YHfB4 (Immm)

This crystal was modelled from YZrB4 (Immm) by replacing Zr by Hf.

Method
Structure relaxed by r2SCAN in our DFT code. Relaxed separately: PBEsol (our DFT code).

Computing times, on virtual CPUs of a shared AMD EPYC server
Method | k-points | One run
r2SCAN (our DFT code) | 14×14×14 | 2.1 min on 1 CPU
PBEsol (our DFT code) | 14×14×14 | 69 s on 1 CPU
mBEEF (VASP) | 14×14×14 | not given
MS2 (GPAW) | 14×14×14 | not given
HSE06 (our DFT code) | 11×11×11 | 34 s on 8 CPUs
HISS (our DFT code) | 11×11×11 | 36 s on 8 CPUs
One run is the wall time to compute the 6-atom cell from scratch, at fixed geometry with those k-points, plus any analysis of its bands, orbitals and charges, which differs between methods.

The plasma energy is the unscreened one, from the bands' slopes on the Fermi surface, which was sampled on a fine grid of its own, and not on the k-mesh. It is not the plasmon's energy, which is shifted by transitions between bands. Among metals that have been measured, Drude fits to optical data mostly come within 10% of such values for simple and noble metals. They are up to about 40% lower for transition metals and their compounds, and lower still for strongly correlated ones. The mean over directions is a root mean square. Spin-orbit coupling can matter with Hf: in tests on metals with 5d elements, it lowered the plasma energy by 5% typically and 17% at most. The resistivity is only the part that phonons cause in a perfect, ordered crystal, by the Boltzmann equation with harmonic phonons and no thermal expansion. In tests, half of 74 compounds measured 1.1 to 2 times r2SCAN's value, or 1.2 to 2.1 times PBEsol's, in part from their defects. A quarter measured more, carbides often several times as much, and a few about a third less than was computed. Spin-orbit coupling is left out, and can matter with Hf: in tests with Ta, W, Re, Ir and Pt, leaving it out put the resistivity 4 to 36% low. The mean over directions is the inverse of the mean conductivity, and is near a polycrystal's value.

Structure
The crystal is orthorhombic (Immm). Its primitive cell in JSON:
{"lattice_angstrom": [[-1.6045, 2.7887, 3.6656], [1.6045, -2.7887, 3.6656], [1.6045, 2.7887, -3.6656]], "species": ["B", "B", "B", "B", "Y", "Hf"], "fractional": [[0.5819, 0.2482, 0.3337], [0.4181, 0.7518, 0.6663], [0.9146, 0.2482, 0.6663], [0.0854, 0.7518, 0.3337], [0.0, 0.0, 0.0], [0.5, 0.5, 0.0]]}

Properties
Property | r2SCAN | PBEsol
Formation energy (eV/atom) | −0.816 | −0.824
Volume per atom (Å³) | 10.93 | 10.70
Resistivity from phonons at 300 K (mean over directions), in μΩ cm | 9.1 | 8.4
Drude plasma energy (mean over directions), in eV | 5.26 | 5.27

It has no band gap in r2SCAN, and the states at the Fermi level are mainly Hf d and Y d. It has none in HSE06 or HISS either.

Stability
At 0 K, r2SCAN finds no imaginary vibration in a supercell of 750 atoms.